Relaxed structures: Ta2VN3

Films of Ta2VN3 with (10-11) faces were cut to different thicknesses. Each has the bulk's composition, and bare surfaces. Indices refer to the conventional cell of the ordered crystal (P-62m). The in-plane lattice was held at the bulk's, and all atoms relaxed.

Ta2VN3 (P-62m), relaxed in PBEsol (Quantum ESPRESSO):
{"group": "P-62m", "cell": {"a": 5.077, "c": 2.861}, "sites": [["N", "3f", 0, 0.3777, 0], ["Ta", "2d", "1/3", "2/3", 0.5], ["V", "1a", 0, 0, 0]]}

The (10-11) surface of Ta2VN3 (P-62m), 4.8 Å film, relaxed in PBEsol (Quantum ESPRESSO):
12
Lattice="5.0769 0 0 -2.5384 5.2456 0 0 0 17.2102" pbc="T T F"
N 3.502 2.131 6.588
Ta 2.554 0.51 7.164
N 0.651 3.764 7.368
V 2.507 3.428 7.551
Ta 0.04 1.795 7.782
N -1.639 5.055 8.25
N 3.438 0.753 8.96
Ta 0.04 4.013 9.428
V 2.507 2.38 9.659
N 0.651 2.044 9.842
Ta 0.015 0.053 10.046
N -1.575 3.677 10.622

The (10-11) surface of Ta2VN3 (P-62m), 7.2 Å film, relaxed in PBEsol (Quantum ESPRESSO):
18
Lattice="5.0769 0 0 -2.5384 5.2456 0 0 0 19.6098" pbc="T T F"
N 3.465 2.185 6.615
Ta 2.562 0.511 7.112
N 0.676 3.72 7.424
V 2.535 3.506 7.525
Ta 0.037 1.757 7.78
N -1.604 5.031 8.295
N 3.486 0.736 8.902
Ta -0.009 4.134 9.424
N 0.589 2.124 9.805
V 2.501 2.124 9.805
Ta -0.009 0.113 10.186
N -1.59 3.511 10.708
N 0.935 4.462 11.315
Ta 0.037 2.49 11.83
V 2.535 0.741 12.084
N 0.676 0.527 12.185
Ta 2.562 3.736 12.498
N 3.465 2.062 12.995

The (10-11) surface of Ta2VN3 (P-62m), 9.6 Å film, relaxed in PBEsol (Quantum ESPRESSO):
24
Lattice="5.0769 0 0 -2.5384 5.2456 0 0 0 22.0094" pbc="T T F"
N 3.482 2.178 6.615
Ta 2.558 0.516 7.114
N 0.676 3.729 7.416
V 2.533 3.479 7.559
Ta 0.037 1.76 7.778
N -1.607 5.038 8.294
N 3.493 0.741 8.909
Ta -0.007 4.135 9.407
N 0.606 2.123 9.812
V 2.516 2.148 9.768
Ta -0.005 0.115 10.19
N -1.588 3.511 10.71
N 0.95 4.421 11.299
Ta -0.005 2.571 11.82
V 2.516 0.539 12.242
N 0.606 0.563 12.197
Ta 2.532 3.797 12.603
N 3.493 1.945 13.101
N 0.931 2.894 13.715
Ta 0.037 0.926 14.231
V -0.006 4.453 14.45
N -1.863 4.203 14.593
Ta 2.558 2.17 14.895
N 3.482 0.508 15.394
